Relaxed structures: Cr3CAs

Films of Cr3CAs with (110) faces were cut to different thicknesses. Each has the bulk's composition, and bare surfaces. The in-plane lattice was held at the bulk's, and all atoms relaxed.

Cr3CAs (Cmcm), spin-polarized, not the ground state, relaxed in r2SCAN:
{"group": "Cmcm", "cell": {"a": 3.146, "b": 10.022, "c": 7.452}, "sites": [["As", "4c", 0, 0.2544, 0.25], ["C", "4a", 0, 0, 0], ["Cr", "4c", 0, 0.0541, 0.75], ["Cr", "8f", 0, 0.374, 0.5451]]}

The (110) surface of Cr3CAs (Cmcm), 5.6 Å film, spin-polarized, not the ground state, relaxed in r2SCAN (doubtful):
20
Lattice="7.4531 0 0 0 5.2486 0 0 0 17.8954" pbc="T T F"
Cr 4.046 4.524 6.232
Cr 7.134 4.524 6.232
As 1.863 3.23 6.328
C 0.132 0.7 7.538
C 3.595 0.7 7.538
Cr 5.59 1.011 7.581
Cr 1.863 5.238 7.75
As 5.59 3.521 7.924
Cr 0.418 2.42 8.408
Cr 3.309 2.42 8.408
Cr 4.144 5.223 9.487
Cr 7.036 5.223 9.487
As 1.863 4.123 9.972
Cr 5.59 2.406 10.145
Cr 1.863 1.384 10.314
C 3.858 1.696 10.357
C 7.321 1.696 10.357
As 5.59 4.414 11.568
Cr 0.319 3.12 11.663
Cr 3.408 3.12 11.663

The (110) surface of Cr3CAs (Cmcm), 5.6 Å film, spin-polarized, not the ground state, relaxed in PBEsol:
20
Lattice="7.3991 0 0 0 5.2713 0 0 0 17.8954" pbc="T T F"
As 1.85 3.392 6.662
Cr 3.989 4.466 6.691
Cr 7.11 4.466 6.691
C 0.036 0.862 7.469
C 3.663 0.862 7.469
Cr 5.549 1.113 7.711
Cr 1.85 0.394 7.826
As 5.549 3.488 8.175
Cr 0.426 2.391 8.565
Cr 3.274 2.391 8.565
Cr 4.125 0.014 9.331
Cr 6.973 0.014 9.331
As 1.85 4.189 9.72
Cr 5.549 2.011 10.069
Cr 1.85 1.293 10.185
C 3.736 1.544 10.426
C 7.363 1.544 10.426
Cr 0.29 3.211 11.205
Cr 3.41 3.211 11.205
As 5.549 4.285 11.233

The (110) surface of Cr3CAs (Cmcm), 8.4 Å film, spin-polarized, not the ground state, relaxed in r2SCAN (doubtful):
30
Lattice="7.4531 0 0 0 5.2486 0 0 0 20.6904" pbc="T T F"
Cr 4.07 4.443 6.249
Cr 7.11 4.443 6.249
As 1.863 3.199 6.338
C 0.118 0.733 7.427
C 3.608 0.733 7.427
Cr 5.59 1.046 7.451
Cr 1.863 0.057 7.581
As 5.59 3.491 7.988
Cr 0.371 2.387 8.444
Cr 3.355 2.387 8.444
Cr 4.089 5.208 9.275
Cr 7.091 5.208 9.275
As 1.863 4.066 9.63
Cr 5.59 2.051 10.192
C 0 1.597 10.345
C 3.727 1.597 10.345
Cr 1.863 1.143 10.499
As 5.59 4.376 11.06
Cr 0.362 3.234 11.415
Cr 3.364 3.234 11.415
Cr 4.098 0.807 12.246
Cr 7.082 0.807 12.246
As 1.863 4.951 12.703
Cr 5.59 3.136 13.11
Cr 1.863 2.147 13.24
C 3.845 2.461 13.264
C 7.335 2.461 13.264
Cr 0.343 3.999 14.441
Cr 3.383 3.999 14.441
As 5.59 5.243 14.352

The (110) surface of Cr3CAs (Cmcm), 8.4 Å film, spin-polarized, not the ground state, relaxed in PBEsol (doubtful):
30
Lattice="7.3991 0 0 0 5.2713 0 0 0 20.6904" pbc="T T F"
As 1.85 3.412 6.64
Cr 3.986 4.467 6.709
Cr 7.113 4.467 6.709
C 0.034 0.879 7.45
C 3.666 0.879 7.45
Cr 5.549 1.076 7.731
Cr 1.85 0.427 7.807
As 5.549 3.436 8.145
Cr 0.409 2.377 8.574
Cr 3.291 2.377 8.574
Cr 4.085 5.266 9.286
Cr 7.014 5.266 9.286
As 1.85 4.119 9.612
Cr 5.549 2.015 10.219
C 0 1.604 10.345
C 3.7 1.604 10.345
Cr 1.85 1.193 10.471
As 5.549 4.36 11.079
Cr 0.385 3.213 11.405
Cr 3.314 3.213 11.405
Cr 4.108 0.831 12.116
Cr 6.991 0.831 12.116
As 1.85 5.043 12.545
Cr 5.549 2.781 12.884
Cr 1.85 2.131 12.959
C 3.733 2.328 13.24
C 7.366 2.328 13.24
Cr 0.286 4.012 13.982
Cr 3.413 4.012 13.982
As 5.549 5.067 14.05

The (110) surface of Cr3CAs (Cmcm), 11.2 Å film, spin-polarized, not the ground state, relaxed in r2SCAN (doubtful):
40
Lattice="7.4531 0 0 0 5.2486 0 0 0 23.4854" pbc="T T F"
Cr 4.067 4.382 6.11
Cr 7.113 4.382 6.11
As 1.863 3.138 6.19
C 0.125 0.65 7.313
C 3.602 0.65 7.313
Cr 5.59 0.965 7.339
Cr 1.863 5.213 7.48
As 5.59 3.416 7.856
Cr 0.355 2.316 8.306
Cr 3.372 2.316 8.306
Cr 4.105 5.132 9.161
Cr 7.075 5.132 9.161
As 1.863 3.94 9.516
Cr 5.59 1.974 10.109
C 0.036 1.556 10.239
C 3.691 1.556 10.239
Cr 1.863 0.975 10.402
As 5.59 4.324 10.982
Cr 0.352 3.201 11.386
Cr 3.375 3.201 11.386
Cr 4.079 0.791 12.099
Cr 7.101 0.791 12.099
As 1.863 4.916 12.504
Cr 5.59 3.017 13.084
C 3.762 2.436 13.246
C 7.417 2.436 13.246
Cr 1.863 2.018 13.377
As 5.59 0.052 13.969
Cr 0.378 4.109 14.324
Cr 3.349 4.109 14.324
Cr 4.082 1.676 15.18
Cr 7.098 1.676 15.18
As 1.863 0.576 15.63
Cr 5.59 4.028 16.005
Cr 1.863 3.027 16.146
C 3.851 3.342 16.173
C 7.328 3.342 16.173
As 5.59 0.854 17.295
Cr 0.34 4.858 17.375
Cr 3.386 4.858 17.375

The (110) surface of Cr3CAs (Cmcm), 11.2 Å film, spin-polarized, not the ground state, relaxed in PBEsol (doubtful):
40
Lattice="7.3991 0 0 0 5.2713 0 0 0 23.4854" pbc="T T F"
As 1.85 3.417 6.635
Cr 3.984 4.474 6.701
Cr 7.114 4.474 6.701
C 0.03 0.88 7.452
C 3.669 0.88 7.452
Cr 5.549 1.077 7.742
Cr 1.85 0.44 7.81
As 5.549 3.446 8.132
Cr 0.401 2.383 8.561
Cr 3.298 2.383 8.561
Cr 4.085 5.258 9.306
Cr 7.014 5.258 9.306
As 1.85 4.111 9.594
Cr 5.549 1.983 10.166
C 0.005 1.621 10.337
C 3.694 1.621 10.337
Cr 1.85 1.206 10.395
As 5.549 4.303 11.068
Cr 0.379 3.217 11.421
Cr 3.32 3.217 11.421
Cr 4.079 0.793 12.065
Cr 7.02 0.793 12.065
As 1.85 4.977 12.417
C 3.705 2.388 13.148
C 7.394 2.388 13.148
Cr 5.549 2.803 13.09
Cr 1.85 2.026 13.32
As 5.549 5.17 13.891
Cr 0.385 4.023 14.179
Cr 3.315 4.023 14.179
Cr 4.101 1.626 14.924
Cr 6.998 1.626 14.924
As 1.85 0.563 15.353
Cr 1.85 2.933 15.743
Cr 5.549 3.57 15.675
C 3.73 3.13 16.033
C 7.369 3.13 16.033
Cr 0.285 4.806 16.784
Cr 3.415 4.806 16.784
As 5.549 0.592 16.851
